Crystal record: Au2GeSe3 (Cmc21)

Au2GeSe3 was modelled from Cu2GeSe3 (Cc) by replacing Cu by Au, then relaxing it anew from a structure of space group Cmc21.

PBEsol: plane-wave DFT (GPAW), gave the structure
HSE06: hybrid DFT (VASP), at the PBEsol geometry
PET-MAD-S 1.6: machine-learned potential, relaxed for itself

Computing times, on virtual CPUs of a shared AMD EPYC server
Method | k-points | One run
PBEsol (GPAW) | 5×5×4 | 3 min on 4 CPUs
TASK (VASP) | 5×5×4 | not given
r2SCAN (VASP) | 5×5×4 | not given
HSE06 (VASP) | 3×3×2 | not given
PET-MAD-S 1.6 | n/a | under 1 s on 1 CPU
One run is the wall time to compute the 12-atom cell from scratch, at fixed geometry with those k-points, plus any analysis of its bands, orbitals and charges, which differs between methods.

An atom moved by 1.4 Å as the cell relaxed, so its bonds may not be those that it was built with. The cell's proportions changed by 25% as it relaxed.

data_Au2GeSe3
_symmetry_space_group_name_H-M 'Cmc21'
_symmetry_Int_Tables_number 36
_cell_length_a 11.665
_cell_length_b 8.234
_cell_length_c 6.327
_cell_angle_alpha 90
_cell_angle_beta 90
_cell_angle_gamma 90
loop_
_atom_site_label
_atom_site_fract_x
_atom_site_fract_y
_atom_site_fract_z
Au1 0.1337 0.006 0.4181
Ge1 0 0.3641 0.0741
Se1 0 0.6382 0.1927
Se2 0.1716 0.2206 0.1599

At 0 K, PET-MAD-S 1.6 finds almost no stiffness against one strain. In PBEsol another structure, of space group Cc, lies 20 meV/atom lower.

Property | Method and value
Band gap (eV) | PBEsol gives 0.54, HSE06 gives 1.37
Formation energy (eV/atom) | PBEsol gives −0.054, PET-MAD-S 1.6 gives −0.142
Volume per atom (Å³) | PBEsol gives 25.32, PET-MAD-S 1.6 gives 27.25
Harmonic-mean electron mass (m_e) | PBEsol gives 0.270
Harmonic-mean hole mass (m_e) | PBEsol gives 0.68

In PBEsol the gap is indirect; the valence edge is mainly Au d, Au s and Se p; the conduction edge is mainly Se p, Au p and Ge s. Local-orbital PBEsol in the program SIESTA disagrees on the formation energy, giving 0.079 eV/atom.